Relaxed structures: InGa4P2As3

Films of InGa4P2As3 with (100) faces were cut to different thicknesses. Each has the bulk's composition, and bare surfaces. Indices refer to the conventional cell of the ordered crystal (I-4m2). The in-plane lattice was held at the bulk's, and all atoms relaxed.

InGa4P2As3 (I-4m2), relaxed in HSE06:
{"group": "I-4m2", "cell": {"a": 4.016, "c": 28.447}, "sites": [["As", "2c", 0, 0.5, 0.25], ["As", "4f", 0, 0.5, 0.6502], ["Ga", "4e", 0, 0, 0.2001], ["Ga", "4e", 0, 0, 0.3997], ["In", "2a", 0, 0, 0], ["P", "4f", 0, 0.5, 0.0543]]}

The (100) surface of InGa4P2As3 (I-4m2), 4.0 Å film, relaxed in HSE06:
20
Lattice="28.4523 0 0 0 4.0158 0 0 0 14.997" pbc="T T F"
As 21.095 0 6.109
As 4.2 0 6.194
As 9.502 0 6.176
P 15.75 0 6.279
P 26.641 0 6.658
In 14.556 2.008 7.111
Ga 20.13 2.008 7.114
Ga 3.201 2.008 7.158
Ga 8.597 2.008 7.224
Ga 11.476 0 7.531
Ga 25.702 2.008 7.466
Ga 17.428 0 7.839
Ga 22.823 0 7.773
In 0.33 0 7.886
Ga 5.904 0 7.883
P 12.415 2.008 8.339
P 1.524 2.008 8.718
As 18.426 2.008 8.803
As 23.728 2.008 8.821
As 6.869 2.008 8.888

The (100) surface of InGa4P2As3 (I-4m2), 4.0 Å film, relaxed in PBEsol:
20
Lattice="28.2977 0 0 0 3.9996 0 0 0 14.997" pbc="T T F"
As 20.956 0 6.082
As 4.192 0 6.168
As 9.432 0 6.196
P 15.677 0 6.288
P 26.49 0 6.634
Ga 3.203 2 7.149
In 14.487 2 7.144
Ga 20.022 2 7.122
Ga 8.543 2 7.263
Ga 11.412 0 7.537
Ga 25.561 2 7.46
Ga 22.691 0 7.734
Ga 17.352 0 7.848
In 0.338 0 7.854
Ga 5.873 0 7.875
P 12.341 2 8.363
P 1.528 2 8.709
As 18.341 2 8.829
As 23.581 2 8.801
As 6.808 2 8.915

The (100) surface of InGa4P2As3 (I-4m2), 4.0 Å film, relaxed in r2SCAN:
20
Lattice="28.4049 0 0 0 4.0078 0 0 0 14.997" pbc="T T F"
As 21.045 0 6.112
As 4.199 0 6.189
As 9.477 0 6.199
P 15.744 0 6.284
P 26.593 0 6.663
Ga 3.203 2.004 7.147
In 14.542 2.004 7.118
Ga 20.089 2.004 7.115
Ga 8.575 2.004 7.238
Ga 11.456 0 7.531
Ga 25.658 2.004 7.466
Ga 17.406 0 7.85
Ga 22.777 0 7.759
In 0.34 0 7.879
Ga 5.887 0 7.882
P 12.391 2.004 8.334
P 1.541 2.004 8.713
As 18.401 2.004 8.808
As 23.679 2.004 8.798
As 6.843 2.004 8.885

The (100) surface of InGa4P2As3 (I-4m2), 6.0 Å film, relaxed in HSE06:
30
Lattice="28.4523 0 0 0 4.0158 0 0 0 16.994" pbc="T T F"
As 4.286 0 6.26
As 9.972 0 6.262
P 15.786 0 6.323
As 21.371 0 6.258
P 26.91 0 6.255
In 14.405 2.008 6.804
Ga 25.801 2.008 6.834
Ga 3.064 2.008 6.881
Ga 8.742 2.008 6.858
Ga 20.136 2.008 6.856
Ga 5.437 0 8.497
Ga 11.131 0 8.497
Ga 16.838 0 8.497
Ga 22.514 0 8.497
In 28.224 0 8.497
P 1.346 2.008 8.497
As 6.909 2.008 8.497
P 12.488 2.008 8.497
As 18.309 2.008 8.497
As 23.984 2.008 8.497
Ga 3.064 2.008 10.113
Ga 8.742 2.008 10.136
Ga 20.136 2.008 10.138
In 14.405 2.008 10.19
Ga 25.801 2.008 10.16
As 4.286 0 10.734
As 9.972 0 10.732
P 15.786 0 10.671
As 21.371 0 10.736
P 26.91 0 10.739

The (100) surface of InGa4P2As3 (I-4m2), 6.0 Å film, relaxed in PBEsol:
30
Lattice="28.2977 0 0 0 3.9996 0 0 0 16.994" pbc="T T F"
P 26.773 0 6.247
As 4.272 0 6.256
As 9.926 0 6.26
P 15.717 0 6.316
As 21.265 0 6.256
In 14.329 2 6.821
Ga 3.054 2 6.896
Ga 8.699 2 6.877
Ga 20.033 2 6.872
Ga 25.669 2 6.852
Ga 5.383 0 8.497
Ga 11.049 0 8.497
Ga 16.725 0 8.497
Ga 22.37 0 8.497
In 28.053 0 8.497
P 1.332 2 8.497
As 6.857 2 8.497
P 12.404 2 8.497
As 18.199 2 8.497
As 23.844 2 8.497
Ga 3.054 2 10.098
Ga 8.699 2 10.117
Ga 20.033 2 10.122
Ga 25.669 2 10.142
In 14.329 2 10.173
As 4.272 0 10.738
As 9.926 0 10.734
P 15.717 0 10.678
As 21.265 0 10.738
P 26.773 0 10.747

The (100) surface of InGa4P2As3 (I-4m2), 6.0 Å film, relaxed in r2SCAN:
30
Lattice="28.4049 0 0 0 4.0078 0 0 0 16.994" pbc="T T F"
As 4.279 0 6.265
As 9.947 0 6.267
P 15.774 0 6.324
As 21.336 0 6.264
P 26.858 0 6.251
In 14.382 2.004 6.803
Ga 25.755 2.004 6.835
Ga 3.064 2.004 6.883
Ga 8.723 2.004 6.861
Ga 20.107 2.004 6.859
Ga 5.426 0 8.497
Ga 11.104 0 8.497
Ga 16.815 0 8.497
Ga 22.476 0 8.497
In 28.172 0 8.497
P 1.351 2.004 8.497
As 6.895 2.004 8.497
P 12.458 2.004 8.497
As 18.285 2.004 8.497
As 23.944 2.004 8.497
Ga 3.064 2.004 10.111
Ga 8.723 2.004 10.133
Ga 20.107 2.004 10.136
In 14.382 2.004 10.191
Ga 25.755 2.004 10.159
As 4.279 0 10.729
As 9.947 0 10.727
P 15.774 0 10.67
As 21.336 0 10.73
P 26.858 0 10.743

The (100) surface of InGa4P2As3 (I-4m2), 8.0 Å film, relaxed in HSE06:
40
Lattice="28.4523 0 0 0 4.0158 0 0 0 18.9911" pbc="T T F"
As 9.959 0 6.229
As 21.39 0 6.222
P 26.915 0 6.241
As 4.248 0 6.28
P 15.804 0 6.262
Ga 8.789 2.008 6.948
In 14.483 2.008 6.899
Ga 20.21 2.008 6.93
Ga 25.85 2.008 6.909
Ga 3.105 2.008 7.048
Ga 16.953 0 8.329
Ga 5.545 0 8.387
Ga 11.223 0 8.357
Ga 22.623 0 8.366
In 28.303 0 8.387
P 12.546 2.008 8.49
As 18.382 2.008 8.52
As 24.054 2.008 8.545
P 1.392 2.008 8.631
As 6.976 2.008 8.554
As 9.828 0 10.446
P 15.618 0 10.36
As 21.203 0 10.437
As 4.156 0 10.471
P 26.772 0 10.501
Ga 8.397 2.008 10.625
In 14.077 2.008 10.604
Ga 19.771 2.008 10.604
Ga 25.449 2.008 10.634
Ga 2.727 2.008 10.662
Ga 17.331 0 11.943
Ga 23.015 0 12.043
In 0.257 0 12.092
Ga 5.984 0 12.061
Ga 11.624 0 12.082
P 1.577 2.008 12.729
P 12.689 2.008 12.75
As 18.474 2.008 12.711
As 7.164 2.008 12.769
As 24.185 2.008 12.762

The (100) surface of InGa4P2As3 (I-4m2), 8.0 Å film, relaxed in PBEsol:
40
Lattice="28.2977 0 0 0 3.9996 0 0 0 18.9911" pbc="T T F"
As 9.918 0 6.24
As 21.275 0 6.221
P 26.776 0 6.229
As 4.238 0 6.276
P 15.726 0 6.27
In 14.408 2 6.938
Ga 25.719 2 6.921
Ga 8.754 2 6.975
Ga 20.104 2 6.951
Ga 3.101 2 7.061
Ga 16.851 0 8.341
Ga 5.508 0 8.389
Ga 11.149 0 8.376
Ga 22.487 0 8.365
In 28.142 0 8.383
P 12.462 2 8.511
As 18.276 2 8.531
As 23.914 2 8.538
P 1.384 2 8.63
As 6.934 2 8.562
P 15.533 0 10.362
As 21.082 0 10.429
As 4.127 0 10.46
As 9.765 0 10.453
P 26.611 0 10.48
Ga 8.338 2 10.626
In 13.994 2 10.608
Ga 19.657 2 10.602
Ga 25.298 2 10.615
Ga 2.703 2 10.65
Ga 17.25 0 11.93
Ga 5.955 0 12.04
Ga 22.903 0 12.016
In 0.259 0 12.053
Ga 11.57 0 12.07
P 1.577 2 12.721
As 18.387 2 12.715
As 7.126 2 12.771
P 12.627 2 12.762
As 24.067 2 12.751

The (100) surface of InGa4P2As3 (I-4m2), 8.0 Å film, relaxed in r2SCAN:
40
Lattice="28.4049 0 0 0 4.0078 0 0 0 18.9911" pbc="T T F"
As 9.939 0 6.242
As 21.353 0 6.234
P 26.861 0 6.237
As 4.248 0 6.29
P 15.792 0 6.27
In 14.46 2.004 6.903
Ga 20.176 2.004 6.932
Ga 25.802 2.004 6.907
Ga 3.106 2.004 7.048
Ga 8.772 2.004 6.95
Ga 16.929 0 8.336
Ga 5.538 0 8.395
Ga 11.197 0 8.367
Ga 22.583 0 8.372
In 28.253 0 8.384
P 12.516 2.004 8.491
As 18.355 2.004 8.518
As 24.01 2.004 8.538
P 1.397 2.004 8.626
As 6.965 2.004 8.552
P 15.6 0 10.365
As 21.168 0 10.439
As 4.152 0 10.473
As 9.807 0 10.453
P 26.718 0 10.5
Ga 8.38 2.004 10.619
In 14.051 2.004 10.607
Ga 19.74 2.004 10.597
Ga 25.399 2.004 10.624
Ga 2.726 2.004 10.655
Ga 17.309 0 11.943
Ga 22.975 0 12.041
In 0.258 0 12.088
Ga 5.973 0 12.059
Ga 11.599 0 12.084
P 1.589 2.004 12.721
As 18.45 2.004 12.701
As 24.142 2.004 12.749
As 7.151 2.004 12.757
P 12.658 2.004 12.754
